Relaxed structures: AgCrO3F

In AgCrO3F, one O atom in 12 (1-fold site) was replaced by N, P or S. All runs used one cell of 24 atoms, in which the atoms and the lattice relaxed.

AgCrO3F (C2/m), relaxed in rVV10 (our DFT code):
{"group": "C2/m", "cell": {"a": 9.264, "b": 7.706, "c": 4.904, "beta": 95.9}, "sites": [["Ag", "4g", 0, 0.2319, 0], ["Cr", "4i", 0.2186, 0.5, 0.5903], ["F", "4i", 0.2006, 0.5, 0.2253], ["O", "4i", 0.1111, 0, 0.2762], ["O", "8j", 0.1369, 0.3263, 0.6859]]}

AgCrO3F (C2/m), relaxed in SCAN+rVV10 (VASP):
{"group": "C2/m", "cell": {"a": 9.007, "b": 7.484, "c": 4.844, "beta": 96.1}, "sites": [["Ag", "4g", 0, 0.2348, 0], ["Cr", "4i", 0.2206, 0.5, 0.583], ["F", "4i", 0.1959, 0.5, 0.2148], ["O", "4i", 0.1055, 0, 0.2794], ["O", "8j", 0.1376, 0.3225, 0.6835]]}

AgCrO3F (C2/m), relaxed in HSE06+D3(BJ) (our DFT code):
{"group": "C2/m", "cell": {"a": 9.185, "b": 7.918, "c": 4.884, "beta": 95.19}, "sites": [["Ag", "4g", 0, 0.2251, 0], ["Cr", "4i", 0.22, 0.5, 0.5975], ["F", "4i", 0.2089, 0.5, 0.2401], ["O", "4i", 0.1134, 0, 0.2746], ["O", "8j", 0.1393, 0.3359, 0.6907]]}

N substituting for O (1-fold site) in AgCrO3F (C2/m), 1 in 12, spin-polarized, relaxed in rVV10 (our DFT code):
24
Lattice="4.1058 -3.8455 4.8671 4.1058 3.8455 4.8671 -5.1626 -3.8455 4.9059" pbc="T T T"
N 0.925 0 1.277
O 0.923 -2.504 3.378
F 2.408 0 3.767
Ag -0.568 -1.797 4.84
Ag 4.22 -2.161 5.007
Ag 4.22 2.161 5.007
F 1.131 -3.846 6.011
O 0.351 0 6.195
O -1.942 -2.461 6.406
O 2.659 -1.346 6.369
O 2.659 1.346 6.369
Cr 1.861 0 6.828
Cr -2.705 -3.846 6.874
Cr 1.127 -3.846 7.787
Cr 5.816 0 7.754
O 5.029 -1.342 8.245
O 0.329 -5.181 8.27
O 0.329 -2.51 8.27
O 2.653 -3.846 8.408
F 1.845 0 8.607
Ag 3.538 -2.049 9.707
F 0.599 -3.846 10.874
O 2.164 -1.385 11.273
O 2.178 -3.846 13.254

N substituting for O (1-fold site) in AgCrO3F (C2/m), 1 in 12, spin-polarized, relaxed in r2SCAN+D3(BJ) (our DFT code):
24
Lattice="4.0068 -3.7908 4.7743 4.0068 3.7908 4.7743 -5.1303 -3.7908 4.8902" pbc="T T T"
N 0.866 0 1.279
O 0.911 -2.47 3.348
F 2.429 0 3.689
Ag -0.597 -1.783 4.779
Ag 4.115 -2.118 4.919
Ag 4.115 2.118 4.919
F 1.011 -3.791 5.938
O 0.286 0 6.111
O -1.997 -2.426 6.313
O 2.559 -1.326 6.274
O 2.559 1.326 6.274
Cr 1.775 0 6.731
Cr -2.726 -3.791 6.802
Cr 5.681 0 7.617
Cr 1.04 -3.791 7.689
O 4.918 -1.321 8.122
O 0.265 -5.107 8.181
O 0.265 -2.475 8.181
O 2.552 -3.791 8.275
F 1.77 0 8.485
Ag 3.41 -2.008 9.553
F 0.446 -3.791 10.748
O 2.01 -1.365 11.087
O 2.066 -3.791 13.059

P substituting for O (1-fold site) in AgCrO3F (C2/m), 1 in 12, spin-polarized, relaxed in rVV10 (our DFT code):
24
Lattice="4.337 -3.7642 4.8615 4.337 3.7642 4.8615 -5.5055 -3.7642 4.9516" pbc="T T T"
P 0.701 0 1.674
O 0.997 -2.41 3.441
F 3.133 0 3.811
Ag -0.59 -1.747 4.838
Ag 4.355 -2.079 4.888
Ag 4.355 2.079 4.888
F 1.115 -3.764 6.052
O 0.427 0 6.181
O -2.087 -2.367 6.346
O 2.74 -1.339 6.338
O 2.74 1.339 6.338
Cr 1.944 0 6.816
Cr -2.648 -3.764 6.967
Cr 1.126 -3.764 7.829
Cr 6.08 0 7.761
O 0.329 -5.103 8.303
O 0.329 -2.425 8.303
O 5.334 -1.354 8.303
O 2.657 -3.764 8.445
F 1.968 0 8.594
Ag 3.747 -2.017 9.699
F 0.384 -3.764 10.936
O 2.25 -1.397 11.208
O 2.142 -3.764 13.184

P substituting for O (1-fold site) in AgCrO3F (C2/m), 1 in 12, spin-polarized, relaxed in r2SCAN+D3(BJ) (our DFT code) (doubtful):
24
Lattice="4.2353 -3.7532 4.7685 4.2353 3.7532 4.7685 -5.429 -3.7532 4.9038" pbc="T T T"
P 0.684 0 1.516
O 1.002 -2.423 3.405
F 3.033 0 3.739
Ag 4.208 -2.011 4.783
Ag -0.59 -1.748 4.75
Ag 4.208 2.011 4.783
F 1.072 -3.753 5.967
O 0.377 0 6.078
O -2.065 -2.36 6.26
O 2.652 -1.318 6.281
O 2.652 1.318 6.281
Cr 1.855 0 6.735
Cr -2.611 -3.753 6.85
Cr 5.957 0 7.615
Cr 1.075 -3.753 7.716
O 0.285 -5.07 8.181
O 0.285 -2.436 8.181
O 5.237 -1.33 8.173
O 2.577 -3.753 8.331
F 1.843 0 8.484
Ag 3.645 -2.005 9.519
F 0.297 -3.753 10.773
O 2.17 -1.393 11.028
O 2.079 -3.753 12.957

P substituting for O (1-fold site) in AgCrO3F (C2/m), 1 in 12, spin-polarized, relaxed in HSE06+D3(BJ) (our DFT code):
24
Lattice="4.2919 -3.8644 4.8577 4.2919 3.8644 4.8577 -5.3682 -3.8644 4.8764" pbc="T T T"
P 0.723 0 1.489
O 1.024 -2.554 3.412
F 2.997 0 3.814
Ag -0.539 -1.766 4.794
Ag 4.273 -2.099 4.871
Ag 4.273 2.099 4.871
F 1.261 -3.864 6.056
O 0.497 0 6.099
O -1.996 -2.475 6.31
O 2.738 -1.3 6.41
O 2.738 1.3 6.41
Cr 1.927 0 6.812
Cr -2.497 -3.864 6.902
Cr 6.038 0 7.734
Cr 1.193 -3.864 7.79
O 0.4 -5.161 8.234
O 0.4 -2.568 8.234
O 5.316 -1.31 8.27
O 2.666 -3.864 8.419
F 1.782 0 8.542
Ag 3.753 -2.099 9.652
F 0.5 -3.864 10.873
O 2.295 -1.39 11.168
O 2.195 -3.864 13.06

S substituting for O (1-fold site) in AgCrO3F (C2/m), 1 in 12, relaxed in rVV10 (our DFT code):
24
Lattice="4.4137 -4.0009 4.606 4.4137 4.0009 4.606 -5.3878 -4.0009 4.5208" pbc="T T T"
S 0.653 0 1.667
O 1.388 -2.642 3.427
F 3.155 0 3.575
Ag -0.475 -1.774 4.204
Ag 4.364 -2.168 4.686
Ag 4.364 2.168 4.686
O 0.816 0 5.324
F 1.83 -4.001 5.728
O -1.997 -2.658 5.688
Cr -2.614 -4.001 6.349
O 2.932 -1.337 6.367
O 2.932 1.337 6.367
Cr 1.989 0 6.466
Cr 1.225 -4.001 7.374
Cr 6.415 0 7.363
O 0.319 -5.336 7.584
O 0.319 -2.666 7.584
O 5.801 -1.359 8.033
F 1.24 0 8.059
O 2.534 -4.001 8.387
Ag 3.939 -2.227 8.81
F 0.471 -4.001 10.191
O 2.416 -1.342 10.294
O 2.647 -4.001 12.062

S substituting for O (1-fold site) in AgCrO3F (C2/m), 1 in 12, relaxed in SCAN+rVV10 (VASP):
24
Lattice="4.3365 -3.9052 4.4729 4.3365 3.9052 4.4729 -5.2935 -3.9052 4.39" pbc="T T T"
S 0.616 0 1.662
O 1.391 -2.557 3.33
F 3.138 0 3.526
Ag -0.461 -1.743 4.082
Ag 4.278 -2.139 4.537
Ag 4.278 2.139 4.537
O 0.816 0 5.143
F 1.889 -3.905 5.536
O -1.987 -2.565 5.513
Cr -2.588 -3.905 6.188
O 2.901 -1.326 6.236
O 2.901 1.326 6.236
Cr 1.95 0 6.314
Cr 1.215 -3.905 7.142
Cr 6.312 0 7.104
O 0.301 -5.233 7.319
O 0.301 -2.577 7.319
O 5.727 -1.348 7.803
F 1.169 0 7.875
O 2.473 -3.905 8.201
Ag 3.875 -2.162 8.555
F 0.366 -3.905 9.846
O 2.349 -1.34 9.986
O 2.636 -3.905 11.648

S substituting for O (1-fold site) in AgCrO3F (C2/m), 1 in 12, relaxed in HSE06+D3(BJ) (our DFT code):
24
Lattice="4.3219 -4.0198 4.7956 4.3219 4.0198 4.7956 -5.2724 -4.0198 4.7036" pbc="T T T"
S 0.64 0 1.649
O 1.205 -2.709 3.453
F 2.975 0 3.679
Ag -0.461 -1.77 4.585
O 0.637 0 5.762
F 1.6 -4.02 5.947
O -1.946 -2.723 6.051
O 2.825 -1.296 6.395
O 2.825 1.296 6.395
Cr -2.586 -4.02 6.665
Cr 1.96 0 6.669
Cr 1.239 -4.02 7.634
Cr 6.212 0 7.673
O 0.39 -5.317 7.948
O 0.39 -2.722 7.948
O 5.527 -1.311 8.248
F 1.534 0 8.35
O 2.604 -4.02 8.478
Ag 3.861 -2.25 9.381
Ag -0.895 -6.236 9.555
Ag -0.895 -1.804 9.555
F 0.679 -4.02 10.652
O 2.376 -1.297 10.847
O 2.49 -4.02 12.72
